Ta4Mo3WN4 (I4mm)

Ta4Mo3WN4 was modelled from TaMoN (P4/nmm) by replacing 25% of the Mo by W in an ordered pattern.

VASP relaxed the cell in r2SCAN, with PBE PAW potentials (N, Mo_sv, Ta_pv, W_sv), a 520 eV cutoff, Gaussian smearing of 0.1 eV. A copy was also relaxed with the machine-learned potential PET-OMat-S.

Computing times, on virtual CPUs of a shared Intel Xeon server
Method | k-points | One run
r2SCAN (VASP) | 7×7×7 | 4.5 min on 2 CPUs
r2SCAN-L (VASP) | 7×7×7 | 5.3 min on 1 CPU
PET-OMat-S | n/a | under 1 s on 1 CPU
One run is the wall time to compute the 12-atom cell from scratch, at fixed geometry with those k-points, plus any analysis of its bands, orbitals and charges, which differs between methods.

The density of states is a broadened average over interpolated bands, and can be 20% or more from the value at the Fermi level itself. The k-mesh alone can make changes of about 3% in the density of states, so its trend here is hardly resolved.

Method | Formation energy (eV/atom) | Volume per atom (Å³) | Bulk modulus (GPa) | Density of states within 0.4 eV of E_F (states/eV per atom)
r2SCAN | −0.882 | 12.41 | n/a | 0.23
PET-OMat-S | −0.766 | 12.56 | 306 | n/a

It has no band gap in r2SCAN, and the states at the Fermi level are mainly Ta d and Mo d.

At 0 K, PET-OMat-S finds no imaginary vibration in a supercell of 48 atoms.

Tetragonal, I4mm (No. 107), with a = 4.360 Å, c = 15.670 Å
N 2a (0, 0, 0.1882), 2a (0, 0, 0.6886), 4b (0, 1/2, 0.3116)
W 2a (0, 0, 0.0482)
Mo 2a (0, 0, 0.5487), 4b (0, 1/2, 0.4514)
Ta 2a (0, 0, 0.8334), 2a (0, 0, 0.3334), 4b (0, 1/2, 0.1667)